Relaxed structures: Pt5PdCu6

Films of Pt5PdCu6 with (001) faces were cut to different thicknesses. Each has the bulk's composition, and bare surfaces. Indices refer to the conventional cell of the ordered crystal (P2/m). On the tetragonal axes of the simpler crystal in which Pd and Pt aren't told apart, (001) is of the type {101}. The in-plane lattice was held at the bulk's, and all atoms relaxed.

The (001) surface of Pt5PdCu6 (P2/m), 6.5 Å film, relaxed in r2SCAN:
12
Lattice="4.4968 0 0 0 5.4896 0 0 0 17.3463" pbc="T T F"
Pt 3.448 0 6.507
Cu 1.236 1.37 6.5
Pt 3.477 2.745 6.527
Cu 1.236 4.12 6.5
Pd 0.547 0 8.673
Cu 2.795 1.364 8.673
Pt 0.547 2.745 8.673
Cu 2.795 4.125 8.673
Pt 2.143 0 10.839
Cu 4.355 1.37 10.847
Pt 2.114 2.745 10.82
Cu 4.355 4.12 10.847

The (001) surface of Pt5PdCu6 (P2/m), 13.0 Å film, relaxed in r2SCAN:
24
Lattice="4.4968 0 0 0 5.4896 0 0 0 23.8409" pbc="T T F"
Pt 3.448 0 6.495
Cu 1.231 1.374 6.499
Pt 3.481 2.745 6.5
Cu 1.231 4.116 6.499
Cu 2.832 1.372 8.638
Cu 2.832 4.117 8.638
Pd 0.584 0 8.679
Pt 0.582 2.745 8.681
Pt 2.272 0 10.809
Pt 2.264 2.745 10.799
Cu 0.016 1.377 10.865
Cu 0.016 4.113 10.865
Pt 3.866 0 13.032
Cu 1.625 1.377 12.976
Pt 3.874 2.745 13.042
Cu 1.625 4.113 12.976
Pd 1.057 0 15.161
Cu 3.305 1.372 15.203
Pt 1.059 2.745 15.16
Cu 3.305 4.117 15.203
Pt 2.689 0 17.346
Cu 0.41 1.374 17.342
Pt 2.656 2.745 17.34
Cu 0.41 4.116 17.342

The (001) surface of Pt5PdCu6 (P2/m), 19.5 Å film, relaxed in r2SCAN:
36
Lattice="4.4968 0 0 0 5.4896 0 0 0 30.3356" pbc="T T F"
Pt 3.462 0 6.473
Cu 1.248 1.374 6.472
Pt 3.497 2.745 6.481
Cu 1.248 4.116 6.472
Cu 2.849 1.372 8.624
Cu 2.849 4.117 8.624
Pd 0.602 0 8.652
Pt 0.602 2.745 8.656
Pt 2.26 0 10.798
Cu 0.008 1.374 10.833
Pt 2.253 2.745 10.787
Cu 0.008 4.115 10.833
Pt 3.879 0 13.004
Cu 1.635 1.378 12.977
Pt 3.885 2.745 13.007
Cu 1.635 4.112 12.977
Pd 1.094 0 15.168
Cu 3.342 1.373 15.168
Pt 1.094 2.745 15.168
Cu 3.342 4.117 15.168
Pt 2.806 0 17.332
Pt 2.8 2.745 17.329
Cu 0.553 1.378 17.359
Cu 0.553 4.112 17.359
Pt 4.425 0 19.538
Cu 2.179 1.374 19.503
Pt 4.432 2.745 19.548
Cu 2.179 4.115 19.503
Pd 1.585 0 21.684
Cu 3.835 1.372 21.711
Pt 1.586 2.745 21.679
Cu 3.835 4.117 21.711
Pt 3.223 0 23.863
Cu 0.94 1.374 23.864
Pt 3.187 2.745 23.854
Cu 0.94 4.116 23.864
